Computed properties of YTeSe2O (P4/nmm)

YTeSe2O was modelled from LaTeSe2O (P4/nmm) by replacing La by Y.

Method
r2SCAN: meta-GGA DFT (VASP), gave the structure
PBEsol: plane-wave DFT (VASP), relaxed for itself
MACE-MPA-0: machine-learned potential, relaxed for itself

Computing times, on virtual CPUs of a shared Intel Xeon server
Method | k-points | One run
r2SCAN (VASP) | 7×7×2 | 3.1 min on 2 CPUs
PBEsol (VASP) | 7×7×2 | 3.7 min on 1 CPU
mBEEF (VASP) | 7×7×2 | 7.1 min on 1 CPU
SCAN (VASP) | 7×7×2 | 7.1 min on 1 CPU
HSE06 (VASP) | 10×10×4 | 66 min on 16 CPUs
MACE-MPA-0 | n/a | under 1 s on 1 CPU
One run is the wall time to compute the 10-atom cell from scratch, at fixed geometry with those k-points, plus any analysis of its bands, orbitals and charges, which differs between methods. HSE06 (VASP) takes its exact exchange from every second k-point along each axis.

The density of states is a broadened average over interpolated bands, and can be 20% or more from the value at the Fermi level itself.

Structure
The crystal is tetragonal (P4/nmm). Its primitive cell in POSCAR format:
YTeSe2O
1.0
-4.0293 0 0
0 -4.0293 0
0 0 13.7325
O Se Te Y
2 4 2 2
Direct
0 0 0
0.5 0.5 0
0.5 0 0.3872
0 0.5 0.6128
0.5 0 0.8118
0 0.5 0.1882
0.5 0 0.6251
0 0.5 0.3749
0.5 0 0.0784
0 0.5 0.9216

Stability
At 0 K, MACE-MPA-0 finds no imaginary vibration in a supercell of 40 atoms.

Properties
Property | r2SCAN | PBEsol | MACE-MPA-0
Formation energy (eV/atom) | −1.696 | −1.590 | −1.559
Volume per atom (Å³) | 22.29 | 21.62 | 23.00
Bulk modulus (GPa) | n/a | n/a | 51
Density of states at E_F (states/eV per atom) | 0.14 | 0.15 | n/a

It has no band gap in r2SCAN, and the states at the Fermi level are mainly Te p and Se p. It has none in HSE06 either.